Pt2AuIn (P4/mmm)

This crystal was built from Pd2AuIn (P4/mmm) by replacing Pd by Pt.

We optimised the atoms and lattice with plane-wave PBEsol in our DFT code, keeping the symmetry. For comparison we relaxed it with the hybrid HSE06 (our DFT code), the machine-learned potential MACE-MPA-0 and r2SCAN (our DFT code).

Computing times, on virtual CPUs of a shared AMD EPYC server
Method | k-points | One run
PBEsol (our DFT code) | 9×9×9 | 18 s on 1 CPU
r2SCAN (our DFT code) | 9×9×9 | 21 s on 1 CPU
r2SCAN+SOC (VASP) | 9×9×9 | not given
SCAN+rVV10 (VASP) | 9×9×9 | not given
HSE06 (our DFT code) | 7×7×7 | 45 s on 2 CPUs
HISS (our DFT code) | 7×7×7 | 71 s on 2 CPUs
RPA@r2SCAN (VASP) | n/a | not given
MACE-MPA-0 | n/a | under 1 s on 1 CPU
One run is the wall time to compute the 4-atom cell from scratch, at fixed geometry with those k-points, plus any analysis of its bands, orbitals and charges, which differs between methods. The RPA's time for a cell covers about twenty starts of its program, on the primitive cell and several k-meshes, which count as one run.

The Fermi velocity is from interpolated bands, which at times puts it 10 to 20% too low. HSE06 tends to make a metal's bands too wide and its moments too large, so a GGA is often nearer to measurement. The density of states is a broadened average over interpolated bands, and can be 20% or more from the value at the Fermi level itself.

Property | PBEsol | HSE06 | MACE-MPA-0 | r2SCAN
Formation energy (eV/atom) | −0.333 | −0.458 | −0.307 | −0.376
Volume per atom (Å³) | 16.45 | 16.69 | 17.18 | 16.75
Bulk modulus (GPa) | 201 | 189 | 170 | 191
Density of states at E_F (states/eV per atom) | 0.18 | 0.16 | n/a | 0.18
Shear modulus (GPa) | 67 | 67 | 46 | 63
Debye temperature from elasticity (K) | 256 | 257 | 215 | 248
Highest phonon at Γ (cm⁻¹) | 174 | 169 | 151 | 168
Mean Fermi velocity (10⁵ m/s) | 5.1 | 6.6 | n/a | 5.5

It has no band gap in PBEsol. It has none in HSE06 or HISS either.

At 0 K, PBEsol finds no imaginary vibration at the zone centre. The RPA's numerical error is about 5 meV per atom in a crystal with a clear gap and 15 in one without, or at times three times that, so it doesn't resolve smaller differences. In RPA@r2SCAN (VASP), at the PBEsol geometry and so with some strain energy, this crystal's formation energy from the elements is −0.377 eV/atom.

The crystal is tetragonal, P4/mmm (No. 123), with a = 4.099 Å, c = 3.917 Å. Its sites are Pt 2e (0, 1/2, 1/2); In 1c (1/2, 1/2, 0); Au 1a (0, 0, 0).